AgSbO2 (Pnma)

This crystal was built from CuSbS2 (Pnma) by replacing Cu by Ag, then replacing S by O.

How was it computed?
The geometry is from PBEsol (our DFT code, 420 eV cutoff) under symmetry constraints. Single-point runs followed with the hybrid HSE06 (our DFT code). Values from r2SCAN (our DFT code) follow a separate relaxation.

Computing times, on virtual CPUs of a shared AMD EPYC server
Method | k-points | One run
PBEsol (our DFT code) | 5×8×2 | 58 s on 1 CPU
r2SCAN (our DFT code) | 5×8×2 | 45 s on 1 CPU
v2-sregTM (VASP) | 5×8×2 | not given
HSE06 (our DFT code) | 3×4×1 | 56 s on 1 CPU
DD-r2SCANH (VASP) | 3×4×1 | not given
One run is the wall time to compute the 16-atom cell from scratch, at fixed geometry with those k-points, plus any analysis of its bands, orbitals and charges, which differs between methods. One run of DD-r2SCANH (VASP) leaves out the run for its permittivity.

An atom moved by 1.9 Å as the cell relaxed, so its bonds may not be those that it was built with. The cell's proportions changed by 28% as it relaxed. Spin-orbit coupling is left out of the properties listed below, though the crystal holds Sb.

Where are the atoms?
The crystal is orthorhombic (Pnma). Its primitive cell in fractional coordinates:
a, b, c = 6.385, 3.313, 12.474 Å; α, β, γ = 90°, 90°, 90°
O 0.7599 0.25 0.8586
O 0.2401 0.75 0.1414
O 0.7401 0.75 0.3586
O 0.2599 0.25 0.6414
O 0.919 0.25 0.07
O 0.081 0.75 0.93
O 0.581 0.75 0.57
O 0.419 0.25 0.43
Ag 0.511 0.25 0.7512
Ag 0.489 0.75 0.2488
Ag 0.989 0.75 0.2512
Ag 0.011 0.25 0.7488
Sb 0.7257 0.25 0.4753
Sb 0.2743 0.75 0.5247
Sb 0.7743 0.75 0.9753
Sb 0.2257 0.25 0.0247

What does the calculation predict?
Band gap (eV): PBEsol gives 1.05, HSE06 gives 2.12, r2SCAN gives 1.30
Formation energy (eV/atom): PBEsol gives −0.805, r2SCAN gives −0.876
Volume per atom (Å³): PBEsol gives 16.49, r2SCAN gives 16.89
Mean static permittivity: PBEsol gives 25.7, r2SCAN gives 39.0

In PBEsol the gap is indirect; the valence edge is mainly O p and Ag d. In VASP, PBEsol gives a mean static permittivity of 21.6. The machine-learned potential MACE-MPA-0+D3(BJ) has no result, as it relaxes the crystal to another structure.

What is known of its stability?
At 0 K, PBEsol finds no imaginary vibration at the zone centre.